IrRh4Cu2 (Imm2)

IrRh4Cu2 was modelled from Co5Cu2 (Immm; itself made from Co by substitution) by replacing Co by Rh, then replacing 20% of the Rh by Ir in an ordered pattern.

We optimised the atoms and lattice with plane-wave r2SCAN in our DFT code, keeping the symmetry. We then ran the hybrid HSE06 (our DFT code) on the result. For comparison we relaxed it with the machine-learned potential PET-OMAD-S.

Computing times, on virtual CPUs of a shared AMD EPYC server
Method | k-points | One run
r2SCAN (our DFT code) | 13×13×13 | 2.9 min on 2 CPUs
r2SCAN (VASP) | 13×13×13 | not given
HSE06 (our DFT code) | 11×11×11 | 1.7 min on 16 CPUs
PET-OMAD-S | n/a | under 1 s on 1 CPU
One run is the wall time to compute the 7-atom cell from scratch, at fixed geometry with those k-points, plus any analysis of its bands, orbitals and charges, which differs between methods.

HSE06 tends to make a metal's bands too wide and its moments too large, so a GGA is often nearer to measurement. The density of states is a broadened average over interpolated bands, and can be 20% or more from the value at the Fermi level itself.

Orthorhombic, Imm2 (No. 44), with a = 2.687 Å, b = 3.740 Å, c = 18.477 Å
Ir 2a (0, 0, 0.9277)
Rh 2a (0, 0, 0.7856), 2a (0, 0, 0.2147), 2a (0, 0, 0.0731), 2a (0, 0, 0.4990)
Cu 2a (0, 0, 0.3567), 2a (0, 0, 0.6432)

Property | Method and value
Volume per atom (Å³) | r2SCAN gives 13.26, PET-OMAD-S gives 13.05
Bulk modulus (GPa) | PET-OMAD-S gives 260
Density of states within 0.4 eV of E_F (states/eV per atom) | r2SCAN gives 1.16, HSE06 gives 0.81

It has no band gap in r2SCAN, and the states at the Fermi level are mainly Rh d. It has none in HSE06 either.

At 0 K, PET-OMAD-S finds no imaginary vibration in a supercell of 56 atoms.